Relaxed structures: YMn2Co2

Biaxial strain was applied to YMn2Co2 in the (110) plane. Positive strain is tensile. Indices refer to the conventional cell of the ordered crystal (I4/mmm). The atoms and the rest of the lattice relaxed, so that the only stress is the imposed one.

YMn2Co2 (I4/mmm), spin-polarized, relaxed in r2SCAN (VASP) (doubtful):
{"group": "I4/mmm", "cell": {"a": 3.913, "c": 10.155}, "sites": [["Co", "4e", 0, 0, 0.3936], ["Mn", "4d", 0, 0.5, 0.25], ["Y", "2a", 0, 0, 0]]}

YMn2Co2 (I4/mmm), spin-polarized, relaxed in PBEsol (Quantum ESPRESSO) (doubtful):
{"group": "I4/mmm", "cell": {"a": 3.869, "c": 9.704}, "sites": [["Co", "4e", 0, 0, 0.3879], ["Mn", "4d", 0, 0.5, 0.25], ["Y", "2a", 0, 0, 0]]}

YMn2Co2 (I4/mmm), -1% biaxial strain in the (110) plane, spin-polarized, relaxed in r2SCAN (VASP) (doubtful):
{"group": "Fmmm", "cell": {"a": 5.477, "b": 5.575, "c": 10.054}, "sites": [["Co", "8i", 0, 0, 0.3932], ["Mn", "8f", 0.25, 0.25, 0.25], ["Y", "4a", 0, 0, 0]]}

YMn2Co2 (I4/mmm), -1% biaxial strain in the (110) plane, spin-polarized, relaxed in PBEsol (Quantum ESPRESSO) (doubtful):
{"group": "Fmmm", "cell": {"a": 5.416, "b": 5.515, "c": 9.607}, "sites": [["Co", "8i", 0, 0, 0.3872], ["Mn", "8f", 0.25, 0.25, 0.25], ["Y", "4a", 0, 0, 0]]}

YMn2Co2 (I4/mmm), -0.5% biaxial strain in the (110) plane, spin-polarized, relaxed in r2SCAN (VASP) (doubtful):
{"group": "Fmmm", "cell": {"a": 5.505, "b": 5.554, "c": 10.105}, "sites": [["Co", "8i", 0, 0, 0.3934], ["Mn", "8f", 0.25, 0.25, 0.25], ["Y", "4a", 0, 0, 0]]}

YMn2Co2 (I4/mmm), -0.5% biaxial strain in the (110) plane, spin-polarized, relaxed in PBEsol (Quantum ESPRESSO) (doubtful):
{"group": "Fmmm", "cell": {"a": 5.443, "b": 5.492, "c": 9.655}, "sites": [["Co", "8i", 0, 0, 0.3876], ["Mn", "8f", 0.25, 0.25, 0.25], ["Y", "4a", 0, 0, 0]]}

YMn2Co2 (I4/mmm), +0.5% biaxial strain in the (110) plane, spin-polarized, relaxed in r2SCAN (VASP) (doubtful):
{"group": "Fmmm", "cell": {"a": 5.513, "b": 5.56, "c": 10.206}, "sites": [["Co", "8i", 0, 0, 0.3937], ["Mn", "8f", 0.25, 0.25, 0.25], ["Y", "4a", 0, 0, 0]]}

YMn2Co2 (I4/mmm), +0.5% biaxial strain in the (110) plane, spin-polarized, relaxed in PBEsol (Quantum ESPRESSO) (doubtful):
{"group": "Fmmm", "cell": {"a": 5.45, "b": 5.498, "c": 9.752}, "sites": [["Co", "8i", 0, 0, 0.3881], ["Mn", "8f", 0.25, 0.25, 0.25], ["Y", "4a", 0, 0, 0]]}

YMn2Co2 (I4/mmm), +1% biaxial strain in the (110) plane, spin-polarized, relaxed in r2SCAN (VASP) (doubtful):
{"group": "Fmmm", "cell": {"a": 5.493, "b": 5.588, "c": 10.257}, "sites": [["Co", "8i", 0, 0, 0.3939], ["Mn", "8f", 0.25, 0.25, 0.25], ["Y", "4a", 0, 0, 0]]}

YMn2Co2 (I4/mmm), +1% biaxial strain in the (110) plane, spin-polarized, relaxed in PBEsol (Quantum ESPRESSO) (doubtful):
{"group": "Fmmm", "cell": {"a": 5.43, "b": 5.525, "c": 9.801}, "sites": [["Co", "8i", 0, 0, 0.3884], ["Mn", "8f", 0.25, 0.25, 0.25], ["Y", "4a", 0, 0, 0]]}

YMn2Co2 (I4/mmm), +1% biaxial strain in the (110) plane, other dimensions held, spin-polarized, relaxed in r2SCAN (VASP) (doubtful):
{"group": "Fmmm", "cell": {"a": 5.533, "b": 5.588, "c": 10.257}, "sites": [["Co", "8i", 0, 0, 0.3939], ["Mn", "8f", 0.25, 0.25, 0.25], ["Y", "4a", 0, 0, 0]]}

YMn2Co2 (I4/mmm), +1% biaxial strain in the (110) plane, other dimensions held, spin-polarized, relaxed in PBEsol (Quantum ESPRESSO) (doubtful):
{"group": "Fmmm", "cell": {"a": 5.471, "b": 5.525, "c": 9.801}, "sites": [["Co", "8i", 0, 0, 0.3884], ["Mn", "8f", 0.25, 0.25, 0.25], ["Y", "4a", 0, 0, 0]]}
